Computed properties of Mn2IrCo2CuAl2 (Fmm2)

This crystal was derived from Mn2IrCo2CuAl2 (P-4m2) by rearranging the Co and Ir atoms into a pattern of space group Fmm2.

Structure relaxed by PBEsol in the program VASP. Also run on that structure: r2SCAN (VASP). Relaxed separately: the machine-learned potential SevenNet-0.

Computing times, on virtual CPUs of a shared Intel Xeon server
Method | k-points | One run
PBEsol (VASP) | 6×6×6 | 3.4 min on 16 CPUs
r2SCAN (VASP) | 6×6×6 | 11 min on 16 CPUs
SevenNet-0 | n/a | under 1 s on 1 CPU
One run is the wall time to compute the 16-atom cell from scratch, at fixed geometry with those k-points, plus any analysis of its bands, orbitals and charges, which differs between methods.

The formation energy's elemental references include antiferromagnetic fcc Mn. The density of states is a broadened average over interpolated bands, and can be 20% or more from the value at the Fermi level itself. The spins were started parallel, and another order may lie lower.

The crystal is orthorhombic, Fmm2 (No. 42), with a = 8.194 Å, b = 8.205 Å, c = 11.558 Å. Its sites are Al 8d (0.249, 0, 0.1230), 8c (0, 0.263, 0.3770); Mn 8d (0.264, 0, 0.3779), 8c (0, 0.249, 0.1221); Co 8b (1/4, 1/4, 0.4997), 4a (0, 0, 0.7455), 4a (0, 0, 0.0045); Ir 4a (0, 0, 0.2529), 4a (0, 0, 0.4969); Cu 8b (1/4, 1/4, 0.2504).

Property | Method and value
Formation energy (eV/atom) | PBEsol gives −0.332, SevenNet-0 gives −0.362
Spin moment per atom (μB) | PBEsol gives 1.02, r2SCAN gives 1.17
Volume per atom (Å³) | PBEsol gives 12.14, SevenNet-0 gives 12.72
Bulk modulus (GPa) | SevenNet-0 gives 146
Density of states within 0.4 eV of E_F (states/eV per atom) | PBEsol gives 0.54, r2SCAN gives 0.34

It has no band gap in PBEsol, and the states at the Fermi level are mainly Mn d and Co d.

At 0 K, SevenNet-0 finds no imaginary vibration in a supercell of 64 atoms.